Computed properties of TaSnTe4 (P3m1)

This crystal was modelled from VSnS4 (P3m1; itself made from SnS2 by substitution) by replacing S by Te, then replacing V by Ta.

Method
GPAW relaxed the cell in PBE+D3(BJ), with GPAW's PBE PAW data sets, plane waves to 550 eV, Gaussian smearing of 0.1 eV, D3(BJ) dispersion. That geometry also served for LAK (VASP).

Computing times, on virtual CPUs of a shared server
Method | k-points | One run
PBE+D3(BJ) (GPAW) | 11×11×3 | 2.3 min on 2 CPUs
LAK (VASP) | 11×11×3 | not given
One run is the wall time to compute the 6-atom cell from scratch, at fixed geometry with those k-points, plus any analysis of its bands, orbitals and charges, which differs between methods.

The density of states is a broadened average over interpolated bands, and can be 20% or more from the value at the Fermi level itself.

Structure
The crystal is trigonal (P3m1). Its primitive cell in extended XYZ format, in Å:
6
Lattice="-3.843 0 0 1.9215 -3.3281 0 0 0 13.3708" pbc="T T T"
Te -1.921 -1.109 10.222
Te 0 -2.219 3.432
Te 0 0 13.312
Te 0 0 6.455
Ta -1.921 -1.109 1.691
Sn 0 -2.219 8.343

Properties
Method | Formation energy (eV/atom) | Volume per atom (Å³) | Density of states at E_F (states/eV per atom)
PBE+D3(BJ) | −0.143 | 28.50 | 0.77
LAK | n/a | n/a | 0.63

It has no band gap in PBE+D3(BJ), and the states at the Fermi level are mainly Ta d and Te p.